Relaxed structures: MoFe2B4

Biaxial strain was applied to MoFe2B4 in the (001) plane. Positive strain is tensile. The atoms and the rest of the lattice relaxed, so that the only stress is the imposed one.

MoFe2B4 (Immm), spin-polarized, relaxed in r2SCAN (VASP):
{"group": "Immm", "cell": {"a": 3.003, "b": 3.044, "c": 12.665}, "sites": [["B", "4i", 0, 0, 0.349], ["B", "4j", 0, 0.5, 0.0725], ["Fe", "4i", 0, 0, 0.1863], ["Mo", "2b", 0, 0.5, 0.5]]}

MoFe2B4 (Immm), -2% biaxial strain in the (001) plane, spin-polarized, relaxed in r2SCAN (VASP):
{"group": "Immm", "cell": {"a": 2.943, "b": 2.983, "c": 12.818}, "sites": [["B", "4i", 0, 0, 0.3486], ["B", "4j", 0, 0.5, 0.0725], ["Fe", "4i", 0, 0, 0.1859], ["Mo", "2b", 0, 0.5, 0.5]]}

MoFe2B4 (Immm), -2% biaxial strain in the (001) plane, spin-polarized, relaxed in PBEsol (VASP):
{"group": "Immm", "cell": {"a": 2.903, "b": 3.001, "c": 12.678}, "sites": [["B", "4i", 0, 0, 0.3465], ["B", "4j", 0, 0.5, 0.0738], ["Fe", "4i", 0, 0, 0.184], ["Mo", "2b", 0, 0.5, 0.5]]}

MoFe2B4 (Immm), -1% biaxial strain in the (001) plane, spin-polarized, relaxed in r2SCAN (VASP):
{"group": "Immm", "cell": {"a": 2.973, "b": 3.013, "c": 12.734}, "sites": [["B", "4i", 0, 0, 0.3487], ["B", "4j", 0, 0.5, 0.0725], ["Fe", "4i", 0, 0, 0.1861], ["Mo", "2b", 0, 0.5, 0.5]]}

MoFe2B4 (Immm), -1% biaxial strain in the (001) plane, spin-polarized, relaxed in PBEsol (VASP):
{"group": "Immm", "cell": {"a": 2.933, "b": 3.032, "c": 12.589}, "sites": [["B", "4i", 0, 0, 0.3467], ["B", "4j", 0, 0.5, 0.0739], ["Fe", "4i", 0, 0, 0.184], ["Mo", "2b", 0, 0.5, 0.5]]}

MoFe2B4 (Immm), +1% biaxial strain in the (001) plane, spin-polarized, relaxed in r2SCAN (VASP):
{"group": "Immm", "cell": {"a": 3.033, "b": 3.074, "c": 12.608}, "sites": [["B", "4i", 0, 0, 0.3495], ["B", "4j", 0, 0.5, 0.0724], ["Fe", "4i", 0, 0, 0.1866], ["Mo", "2b", 0, 0.5, 0.5]]}

MoFe2B4 (Immm), +1% biaxial strain in the (001) plane, spin-polarized, relaxed in PBEsol (VASP):
{"group": "Immm", "cell": {"a": 2.992, "b": 3.093, "c": 12.427}, "sites": [["B", "4i", 0, 0, 0.3472], ["B", "4j", 0, 0.5, 0.0743], ["Fe", "4i", 0, 0, 0.184], ["Mo", "2b", 0, 0.5, 0.5]]}

MoFe2B4 (Immm), +2% biaxial strain in the (001) plane, spin-polarized, relaxed in r2SCAN (VASP) (doubtful):
{"group": "Immm", "cell": {"a": 3.064, "b": 3.105, "c": 12.555}, "sites": [["B", "4i", 0, 0, 0.35], ["B", "4j", 0, 0.5, 0.0724], ["Fe", "4i", 0, 0, 0.1869], ["Mo", "2b", 0, 0.5, 0.5]]}

MoFe2B4 (Immm), +2% biaxial strain in the (001) plane, spin-polarized, relaxed in PBEsol (VASP):
{"group": "Immm", "cell": {"a": 3.022, "b": 3.124, "c": 12.351}, "sites": [["B", "4i", 0, 0, 0.3475], ["B", "4j", 0, 0.5, 0.0746], ["Fe", "4i", 0, 0, 0.1841], ["Mo", "2b", 0, 0.5, 0.5]]}

MoFe2B4 (Immm), +2% biaxial strain in the (001) plane, other dimensions held, spin-polarized, relaxed in r2SCAN (VASP):
{"group": "Immm", "cell": {"a": 3.064, "b": 3.105, "c": 12.664}, "sites": [["B", "4i", 0, 0, 0.3503], ["B", "4j", 0, 0.5, 0.0722], ["Fe", "4i", 0, 0, 0.1869], ["Mo", "2b", 0, 0.5, 0.5]]}

MoFe2B4 (Immm), +2% biaxial strain in the (001) plane, other dimensions held, spin-polarized, relaxed in PBEsol (VASP):
{"group": "Immm", "cell": {"a": 3.022, "b": 3.124, "c": 12.506}, "sites": [["B", "4i", 0, 0, 0.3474], ["B", "4j", 0, 0.5, 0.0744], ["Fe", "4i", 0, 0, 0.1839], ["Mo", "2b", 0, 0.5, 0.5]]}
